Relaxed structures: Sc2HfIr2

Films of Sc2HfIr2 with (11-20) faces were cut to different thicknesses. Each has the bulk's composition, and bare surfaces. Indices refer to the conventional cell of the ordered crystal (P-3m1). The in-plane lattice was held at the bulk's, and all atoms relaxed.

Sc2HfIr2 (P-3m1), relaxed in PBEsol:
{"group": "P-3m1", "cell": {"a": 4.455, "c": 5.617}, "sites": [["Hf", "1a", 0, 0, 0], ["Ir", "2d", "1/3", "2/3", 0.8411], ["Sc", "2d", "1/3", "2/3", 0.3459]]}

The (11-20) surface of Sc2HfIr2 (P-3m1), 4.5 Å film, relaxed in r2SCAN:
10
Lattice="5.6801 0 0 0 7.751 0 0 0 15.2276" pbc="T T F"
Sc 3.731 1.278 6.47
Sc 1.949 6.473 6.47
Hf 0 3.876 6.628
Ir 1.008 1.285 6.684
Ir 4.672 6.466 6.684
Ir 4.672 2.591 8.543
Ir 1.008 5.161 8.543
Hf 0 0 8.599
Sc 1.949 2.597 8.758
Sc 3.731 5.154 8.758

The (11-20) surface of Sc2HfIr2 (P-3m1), 4.5 Å film, relaxed in PBEsol:
10
Lattice="5.6172 0 0 0 7.7168 0 0 0 15.2276" pbc="T T F"
Sc 3.695 1.271 6.475
Sc 1.922 6.446 6.475
Hf 0 3.858 6.607
Ir 0.992 1.276 6.694
Ir 4.625 6.441 6.694
Ir 4.625 2.583 8.534
Ir 0.992 5.134 8.534
Hf 0 0 8.62
Sc 1.922 2.587 8.753
Sc 3.695 5.13 8.753

The (11-20) surface of Sc2HfIr2 (P-3m1), 6.7 Å film, relaxed in r2SCAN:
15
Lattice="5.6801 0 0 0 7.751 0 0 0 17.4552" pbc="T T F"
Sc 3.766 1.214 6.447
Sc 1.914 6.537 6.447
Ir 0.937 1.324 6.629
Hf 0 3.876 6.624
Ir 4.743 6.427 6.629
Hf 0 0 8.728
Sc 2.002 2.538 8.728
Ir 4.745 2.618 8.728
Ir 0.935 5.133 8.728
Sc 3.678 5.213 8.728
Ir 0.937 1.324 10.826
Hf 0 3.876 10.831
Ir 4.743 6.427 10.826
Sc 3.766 1.214 11.009
Sc 1.914 6.537 11.009

The (11-20) surface of Sc2HfIr2 (P-3m1), 6.7 Å film, relaxed in PBEsol:
15
Lattice="5.6172 0 0 0 7.7168 0 0 0 17.4552" pbc="T T F"
Sc 3.726 1.212 6.459
Sc 1.891 6.504 6.459
Ir 0.928 1.319 6.639
Hf 0 3.858 6.617
Ir 4.69 6.398 6.639
Hf 0 0 8.728
Sc 1.982 2.532 8.728
Ir 4.703 2.609 8.728
Ir 0.914 5.107 8.728
Sc 3.636 5.185 8.728
Ir 0.928 1.319 10.816
Hf 0 3.858 10.838
Ir 4.69 6.398 10.816
Sc 3.726 1.212 10.996
Sc 1.891 6.504 10.996

The (11-20) surface of Sc2HfIr2 (P-3m1), 8.9 Å film, relaxed in r2SCAN:
20
Lattice="5.6801 0 0 0 7.751 0 0 0 19.6827" pbc="T T F"
Sc 3.77 1.228 6.459
Sc 1.91 6.523 6.459
Ir 0.961 1.319 6.638
Hf 0 3.876 6.622
Ir 4.719 6.432 6.638
Hf 0 0 8.725
Sc 1.988 2.566 8.712
Ir 4.757 2.596 8.69
Ir 0.923 5.155 8.69
Sc 3.692 5.185 8.712
Ir 0.923 1.279 10.992
Sc 3.692 1.31 10.971
Hf 0 3.876 10.958
Sc 1.988 6.441 10.971
Ir 4.757 6.472 10.992
Ir 4.719 2.556 13.045
Ir 0.961 5.195 13.045
Hf 0 0 13.06
Sc 1.91 2.648 13.224
Sc 3.77 5.103 13.224

The (11-20) surface of Sc2HfIr2 (P-3m1), 8.9 Å film, relaxed in PBEsol:
20
Lattice="5.6172 0 0 0 7.7168 0 0 0 19.6827" pbc="T T F"
Sc 3.733 1.222 6.473
Sc 1.885 6.494 6.473
Hf 0 3.858 6.62
Ir 0.947 1.314 6.654
Ir 4.67 6.403 6.654
Hf 0 0 8.733
Sc 1.968 2.556 8.717
Ir 4.712 2.586 8.697
Ir 0.906 5.13 8.697
Sc 3.649 5.161 8.717
Ir 0.906 1.272 10.986
Sc 3.649 1.302 10.966
Hf 0 3.858 10.95
Sc 1.968 6.414 10.966
Ir 4.712 6.445 10.986
Ir 4.67 2.544 13.029
Ir 0.947 5.172 13.029
Hf 0 0 13.062
Sc 1.885 2.636 13.21
Sc 3.733 5.081 13.21
